Relaxed structures from a DFT study of interstitial Mg in SiC (F-43m)

They can include metastable forms, forms that only their symmetry keeps from distorting, and reference structures, such as a clean host or a free molecule. Many lattices were held, and may come from another functional.

A supercell with the defect (32 C, 1 Mg and 32 Si atoms, charge +2), relaxed in r2SCAN:
65
Lattice="0 8.7081 0 -8.7081 0 0 0 0 8.7081" pbc="T T T"
Si -4.354 0 0.027
Si -6.523 2.185 0.008
Si -2.203 2.203 0.026
Si -4.354 4.354 0.006
Si 0 4.354 0.027
Si -6.505 6.505 0.026
Si -2.186 6.523 0.008
Si 0 0 0.172
C -7.601 1.107 1.12
C -3.27 1.09 1.093
C -5.441 3.267 1.09
C -1.09 3.27 1.093
C -7.618 5.438 1.093
C -3.267 5.441 1.09
C -5.438 7.618 1.093
C -1.107 7.601 1.12
Si -6.504 0 2.177
Si -2.204 0 2.177
Si -4.354 2.183 2.177
Si 0 2.204 2.177
Si -6.525 4.354 2.177
Si -2.183 4.354 2.177
Si -4.354 6.525 2.177
Si 0 6.504 2.177
C -1.107 1.107 3.233
C -7.601 7.601 3.233
C -5.438 1.09 3.261
C -7.618 3.27 3.261
C -3.267 3.267 3.264
C -5.441 5.441 3.264
C -1.09 5.438 3.261
C -3.27 7.618 3.261
Si 0 0 4.182
Si -4.354 0 4.327
Si -6.505 2.203 4.328
Si -2.186 2.185 4.345
Si -4.354 4.354 4.348
Si 0 4.354 4.327
Si -6.523 6.523 4.345
Si -2.203 6.505 4.328
C -7.587 1.121 5.41
C -3.298 1.107 5.424
C -5.438 3.27 5.441
C -1.107 3.298 5.424
C -7.601 5.41 5.424
C -3.27 5.438 5.441
C -5.411 7.601 5.424
C -1.121 7.587 5.41
Si -6.359 0 6.531
Si -2.349 0 6.531
Mg 0 0 6.531
Si -4.354 2.204 6.531
Si 0 2.349 6.531
Si -6.504 4.354 6.531
Si -2.204 4.354 6.531
Si 0 6.359 6.531
Si -4.354 6.504 6.531
C -5.411 1.107 7.638
C -7.601 3.298 7.638
C -3.27 3.27 7.621
C -5.438 5.438 7.621
C -1.107 5.41 7.638
C -3.298 7.601 7.638
C -1.121 1.121 7.652
C -7.587 7.587 7.652

A supercell with the defect (108 C, 1 Mg and 108 Si atoms, charge +2), relaxed in r2SCAN:
217
Lattice="0 13.0622 0 -13.0622 0 0 0 0 13.0622" pbc="T T T"
Si -4.381 0.004 0.021
Si -10.873 2.189 0.011
Si -6.531 2.184 0.006
Si -2.209 2.21 0.032
Si -8.702 4.36 0.004
Si -4.363 4.363 0.006
Si -0.004 4.38 0.021
Si -10.879 6.531 0.006
Si -6.531 6.531 0.004
Si -2.183 6.531 0.006
Si -13.058 8.682 0.021
Si -8.699 8.699 0.006
Si -4.36 8.702 0.004
Si -10.853 10.853 0.032
Si -6.531 10.879 0.006
Si -2.189 10.873 0.012
Si -8.682 13.059 0.021
Si 0 0 0.181
C -11.954 1.108 1.128
C -7.612 1.091 1.098
C -3.274 1.088 1.097
C -9.793 3.269 1.092
C -5.444 3.268 1.092
C -1.088 3.273 1.097
C -11.971 5.45 1.098
C -7.618 5.444 1.092
C -3.269 5.443 1.092
C -9.794 7.618 1.091
C -5.444 7.618 1.092
C -1.092 7.612 1.098
C -11.975 9.788 1.097
C -7.619 9.794 1.092
C -3.269 9.793 1.093
C -9.789 11.974 1.097
C -5.45 11.97 1.098
C -1.109 11.953 1.128
Si -6.531 0 2.187
Si -2.198 0.004 2.204
Si -8.702 2.181 2.183
Si -4.363 2.183 2.186
Si -0.004 2.198 2.203
Si -10.881 4.36 2.183
Si -6.531 4.358 2.181
Si -2.183 4.363 2.186
Si -8.704 6.531 2.181
Si -4.358 6.531 2.181
Si 0 6.531 2.187
Si -10.879 8.699 2.186
Si -6.531 8.704 2.181
Si -2.181 8.702 2.183
Si -13.058 10.864 2.204
Si -8.699 10.879 2.186
Si -4.36 10.881 2.183
Si -10.864 13.058 2.203
C -9.788 1.092 3.273
C -5.445 1.09 3.268
C -1.091 1.091 3.27
C -11.971 3.274 3.273
C -7.618 3.268 3.267
C -3.268 3.268 3.267
C -9.794 5.444 3.267
C -5.444 5.443 3.267
C -1.09 5.445 3.268
C -11.972 7.617 3.268
C -7.619 7.618 3.267
C -3.269 7.618 3.267
C -9.794 9.794 3.267
C -5.444 9.793 3.267
C -1.092 9.787 3.273
C -11.971 11.971 3.27
C -7.617 11.972 3.268
C -3.275 11.97 3.273
Si -8.698 0 4.354
Si -4.364 0 4.354
Si 0 0 4.354
Si -10.878 2.184 4.354
Si -6.531 2.181 4.354
Si -2.183 2.184 4.354
Si -8.704 4.358 4.353
Si -4.358 4.358 4.354
Si 0 4.364 4.354
Si -10.881 6.531 4.354
Si -6.531 6.531 4.354
Si -2.181 6.531 4.354
Si -8.704 8.705 4.354
Si -4.358 8.704 4.354
Si 0 8.698 4.354
Si -10.879 10.879 4.354
Si -6.531 10.881 4.354
Si -2.183 10.879 4.354
C -11.971 1.091 5.438
C -7.617 1.09 5.44
C -3.275 1.091 5.435
C -9.794 3.268 5.442
C -5.444 3.268 5.441
C -1.092 3.274 5.435
C -11.972 5.445 5.44
C -7.619 5.443 5.442
C -3.269 5.444 5.441
C -9.794 7.618 5.441
C -5.444 7.618 5.442
C -1.09 7.617 5.44
C -11.971 9.788 5.435
C -7.618 9.794 5.441
C -3.269 9.794 5.442
C -9.788 11.971 5.435
C -5.445 11.972 5.44
C -1.091 11.971 5.439
Si -10.864 0.004 6.505
Si -6.531 0 6.521
Si -13.058 2.198 6.505
Si -8.699 2.183 6.522
Si -4.36 2.181 6.525
Si -10.879 4.364 6.522
Si -6.53 4.358 6.527
Si -2.181 4.36 6.525
Si -8.704 6.532 6.527
Si -4.358 6.531 6.527
Si 0 6.531 6.521
Si -10.881 8.702 6.525
Si -6.531 8.705 6.527
Si -2.183 8.699 6.522
Si -8.702 10.881 6.525
Si -4.363 10.879 6.522
Si -0.004 10.864 6.505
Si -2.198 13.059 6.505
C -9.789 1.088 7.612
C -5.45 1.092 7.611
C -1.108 1.108 7.581
C -11.974 3.274 7.612
C -7.619 3.268 7.617
C -3.269 3.269 7.616
C -9.794 5.444 7.617
C -5.444 5.444 7.617
C -1.092 5.45 7.611
C -11.971 7.612 7.611
C -7.618 7.618 7.617
C -3.268 7.618 7.617
C -9.793 9.793 7.616
C -5.444 9.794 7.617
C -1.088 9.789 7.612
C -11.954 11.954 7.581
C -7.612 11.971 7.611
C -3.274 11.974 7.612
Si 0.001 0.001 8.527
Si -8.682 0.004 8.687
Si -10.852 2.21 8.675
Si -6.531 2.184 8.702
Si -2.188 2.189 8.696
Si -13.058 4.381 8.687
Si -8.699 4.364 8.702
Si -4.36 4.36 8.704
Si -10.878 6.531 8.702
Si -6.531 6.531 8.704
Si -2.183 6.531 8.702
Si -8.702 8.702 8.704
Si -4.363 8.699 8.702
Si -0.004 8.682 8.687
Si -10.873 10.874 8.696
Si -6.531 10.879 8.702
Si -2.209 10.853 8.676
Si -4.38 13.058 8.687
C -11.939 1.123 9.762
C -7.615 1.091 9.794
C -3.304 1.108 9.777
C -9.789 3.274 9.797
C -5.45 3.274 9.794
C -1.108 3.304 9.777
C -11.971 5.447 9.794
C -7.617 5.445 9.795
C -3.275 5.45 9.794
C -9.788 7.612 9.794
C -5.445 7.617 9.795
C -1.091 7.615 9.794
C -11.954 9.758 9.777
C -7.612 9.788 9.794
C -3.274 9.788 9.798
C -1.123 11.939 9.763
C -9.758 11.954 9.777
C -5.447 11.971 9.794
Si -10.704 0.001 10.885
Si -6.531 0 10.885
Si -2.358 0 10.886
Mg 0 0 10.885
Si -8.682 2.198 10.881
Si -4.38 2.198 10.889
Si 0.001 2.358 10.885
Si -10.864 4.381 10.881
Si -6.531 4.364 10.885
Si -2.198 4.38 10.889
Si -8.698 6.531 10.885
Si -4.364 6.531 10.885
Si 0 6.531 10.885
Si -10.864 8.682 10.889
Si -6.531 8.698 10.885
Si -2.198 8.682 10.881
Si 0 10.704 10.886
Si -8.682 10.864 10.889
Si -4.381 10.864 10.881
C -9.758 1.108 11.993
C -5.447 1.091 11.976
C -1.123 1.123 12.008
C -11.954 3.304 11.993
C -7.612 3.274 11.977
C -3.274 3.273 11.973
C -9.788 5.45 11.977
C -5.445 5.445 11.975
C -1.091 5.447 11.976
C -11.971 7.615 11.976
C -7.617 7.617 11.975
C -3.275 7.612 11.977
C -9.789 9.789 11.973
C -5.45 9.787 11.977
C -1.109 9.757 11.994
C -11.94 11.939 12.008
C -7.615 11.971 11.976
C -3.305 11.953 11.994

A supercell with the defect (32 C, 1 Mg and 32 Si atoms, charge +2), relaxed in HSE06 with r2SCAN's correction to the forces for the k-mesh:
65
Lattice="0 8.6873 0 -8.6873 0 0 0 0 8.6873" pbc="T T T"
Si -4.343 0.001 0.026
Si -6.506 2.181 0.008
Si -2.198 2.199 0.026
Si -8.686 4.345 0.026
Si -4.343 4.344 0.005
Si -6.488 6.49 0.026
Si -2.179 6.508 0.008
Si -8.686 0.001 0.17
C -7.583 1.104 1.119
C -3.263 1.087 1.091
C -5.429 3.258 1.089
C -1.089 3.261 1.091
C -7.6 5.424 1.091
C -3.26 5.427 1.088
C -5.426 7.599 1.091
C -1.106 7.582 1.119
Si -6.487 0.001 2.171
Si -2.198 0.001 2.171
Si -8.686 2.2 2.171
Si -4.343 2.179 2.171
Si -6.509 4.344 2.171
Si -2.177 4.344 2.171
Si -8.686 6.489 2.171
Si -4.343 6.51 2.171
C -1.106 1.104 3.227
C -7.583 7.581 3.227
C -5.426 1.087 3.255
C -7.6 3.261 3.255
C -3.26 3.258 3.257
C -5.429 5.427 3.257
C -1.089 5.424 3.254
C -3.263 7.599 3.254
Si -8.686 0.001 4.173
Si -4.343 0.001 4.316
Si -6.488 2.199 4.316
Si -2.179 2.181 4.334
Si -8.686 4.344 4.316
Si -4.343 4.344 4.337
Si -6.506 6.508 4.334
Si -2.198 6.49 4.316
C -7.57 1.117 5.398
C -3.291 1.104 5.412
C -5.426 3.261 5.429
C -1.106 3.289 5.412
C -7.583 5.396 5.412
C -3.263 5.424 5.429
C -5.399 7.581 5.412
C -1.119 7.568 5.398
Si -6.344 0.001 6.515
Si -2.341 0.001 6.515
Mg 0 0 6.516
Si -4.343 2.2 6.515
Si -8.686 2.343 6.515
Si -6.487 4.344 6.515
Si -2.198 4.345 6.515
Si -8.686 6.346 6.515
Si -4.343 6.489 6.515
C -5.399 1.104 7.621
C -1.119 1.117 7.635
C -7.583 3.289 7.621
C -3.263 3.261 7.604
C -5.426 5.424 7.604
C -1.106 5.397 7.621
C -7.57 7.568 7.635
C -3.29 7.582 7.621

A supercell with the defect (32 C, 1 Mg and 32 Si atoms, charge +2), relaxed in PBEsol with r2SCAN's correction to the forces for the k-mesh:
65
Lattice="0 8.7165 0 -8.7165 0 0 0 0 8.7165" pbc="T T T"
Si -4.357 0.001 0.027
Si -6.528 2.189 0.008
Si -2.205 2.207 0.026
Si -8.716 4.359 0.027
Si -4.357 4.359 0.005
Si -6.509 6.511 0.026
Si -2.187 6.529 0.008
Si 0.001 0.001 0.172
C -7.608 1.109 1.124
C -3.274 1.09 1.095
C -5.447 3.269 1.092
C -1.092 3.272 1.095
C -7.626 5.442 1.095
C -3.271 5.445 1.093
C -5.444 7.624 1.095
C -1.111 7.605 1.124
Si -6.509 0.001 2.178
Si -2.206 0.001 2.178
Si -8.715 2.208 2.178
Si -4.357 2.186 2.178
Si -6.53 4.359 2.178
Si -2.184 4.359 2.178
Si -8.716 6.51 2.178
Si -4.357 6.532 2.178
C -1.111 1.109 3.236
C -7.608 7.606 3.236
C -5.444 1.091 3.265
C -7.626 3.272 3.265
C -3.271 3.269 3.268
C -5.447 5.445 3.268
C -1.092 5.442 3.265
C -3.274 7.624 3.265
Si -8.715 0.001 4.184
Si -4.357 0.001 4.33
Si -6.509 2.207 4.33
Si -2.187 2.189 4.349
Si -8.715 4.359 4.33
Si -6.528 6.53 4.349
Si -2.205 6.511 4.33
Si -4.357 4.359 4.351
C -7.594 1.123 5.415
C -3.303 1.109 5.429
C -5.444 3.272 5.447
C -1.111 3.301 5.429
C -7.608 5.414 5.429
C -3.274 5.442 5.447
C -5.415 7.606 5.429
C -1.124 7.592 5.415
Si -6.363 0.001 6.536
Si -2.351 0.001 6.537
Mg 0 0 6.538
Si -4.357 2.208 6.536
Si -8.715 2.353 6.536
Si -6.509 4.359 6.536
Si -2.206 4.359 6.537
Si 0.001 6.365 6.537
Si -4.357 6.51 6.537
C -5.415 1.109 7.648
C -7.608 3.301 7.648
C -3.274 3.272 7.63
C -5.444 5.442 7.63
C -1.111 5.413 7.648
C -3.303 7.605 7.648
C -1.124 1.122 7.662
C -7.594 7.592 7.662
